Relaxed structures: B3N2P

A uniaxial stress strained B3N2P along [010]. Positive strain is tensile. Indices refer to the conventional cell of the ordered crystal (Cm). The atoms and the rest of the lattice relaxed, so that the only stress is the imposed one.

B3N2P (Cm), -2.4% uniaxial strain along [010], relaxed in PBEsol (VASP):
{"group": "Cm", "cell": {"a": 10.198, "b": 2.695, "c": 6.783, "beta": 105.99}, "sites": [["B", "2a", 0.0604, 0.5, 0.1468], ["B", "2a", 0.1091, 0.5, 0.6773], ["B", "2a", 0.2226, 0, 0.4383], ["B", "2a", 0.2797, 0, 0.1013], ["B", "2a", 0.3749, 0.5, 0.7355], ["B", "2a", 0.447, 0.5, 0.3913], ["N", "2a", 0.0994, 0, 0.5476], ["N", "2a", 0.153, 0, 0.2046], ["N", "2a", 0.3162, 0.5, 0.4975], ["N", "2a", 0.4338, 0, 0.2565], ["P", "2a", 0.2641, 0.5, 0.9117], ["P", "2a", 0.4897, 0, 0.8415]]}

B3N2P (Cm), -1.2% uniaxial strain along [010], relaxed in PBEsol (VASP):
{"group": "Cm", "cell": {"a": 10.189, "b": 2.728, "c": 6.773, "beta": 106.06}, "sites": [["B", "2a", 0.0602, 0.5, 0.1467], ["B", "2a", 0.1091, 0.5, 0.6773], ["B", "2a", 0.2225, 0, 0.4383], ["B", "2a", 0.2796, 0, 0.1008], ["B", "2a", 0.3754, 0.5, 0.736], ["B", "2a", 0.4471, 0.5, 0.3916], ["N", "2a", 0.0996, 0, 0.5478], ["N", "2a", 0.153, 0, 0.2044], ["N", "2a", 0.3162, 0.5, 0.4974], ["N", "2a", 0.4339, 0, 0.2567], ["P", "2a", 0.2641, 0.5, 0.9121], ["P", "2a", 0.4893, 0, 0.841]]}

B3N2P (Cm), +1.2% uniaxial strain along [010], relaxed in PBEsol (VASP):
{"group": "Cm", "cell": {"a": 10.169, "b": 2.795, "c": 6.754, "beta": 106.19}, "sites": [["B", "2a", 0.0596, 0.5, 0.1465], ["B", "2a", 0.1093, 0.5, 0.6772], ["B", "2a", 0.222, 0, 0.438], ["B", "2a", 0.2794, 0, 0.0998], ["B", "2a", 0.3764, 0.5, 0.7368], ["B", "2a", 0.4471, 0.5, 0.3924], ["N", "2a", 0.0999, 0, 0.5482], ["N", "2a", 0.1529, 0, 0.2039], ["N", "2a", 0.3164, 0.5, 0.4971], ["N", "2a", 0.4342, 0, 0.2571], ["P", "2a", 0.2642, 0.5, 0.9131], ["P", "2a", 0.4886, 0, 0.8399]]}

B3N2P (Cm), +2.4% uniaxial strain along [010], relaxed in PBEsol (VASP):
{"group": "Cm", "cell": {"a": 10.159, "b": 2.828, "c": 6.745, "beta": 106.26}, "sites": [["B", "2a", 0.0592, 0.5, 0.1464], ["B", "2a", 0.1094, 0.5, 0.6772], ["B", "2a", 0.2218, 0, 0.4378], ["B", "2a", 0.2793, 0, 0.0994], ["B", "2a", 0.3769, 0.5, 0.7372], ["B", "2a", 0.4471, 0.5, 0.3928], ["N", "2a", 0.1001, 0, 0.5484], ["N", "2a", 0.1528, 0, 0.2036], ["N", "2a", 0.3165, 0.5, 0.497], ["N", "2a", 0.4343, 0, 0.2573], ["P", "2a", 0.2643, 0.5, 0.9136], ["P", "2a", 0.4882, 0, 0.8394]]}

B3N2P (Cm), +2.4% uniaxial strain along [010], other dimensions held, relaxed in PBEsol (VASP):
{"group": "Cm", "cell": {"a": 10.178, "b": 2.828, "c": 6.762, "beta": 106.14}, "sites": [["B", "2a", 0.0593, 0.5, 0.1464], ["B", "2a", 0.1094, 0.5, 0.6773], ["B", "2a", 0.2217, 0, 0.4377], ["B", "2a", 0.2794, 0, 0.0993], ["B", "2a", 0.3768, 0.5, 0.7371], ["B", "2a", 0.4471, 0.5, 0.3928], ["N", "2a", 0.1, 0, 0.5483], ["N", "2a", 0.153, 0, 0.2038], ["N", "2a", 0.3166, 0.5, 0.4972], ["N", "2a", 0.4343, 0, 0.2572], ["P", "2a", 0.2642, 0.5, 0.9135], ["P", "2a", 0.4881, 0, 0.8394]]}
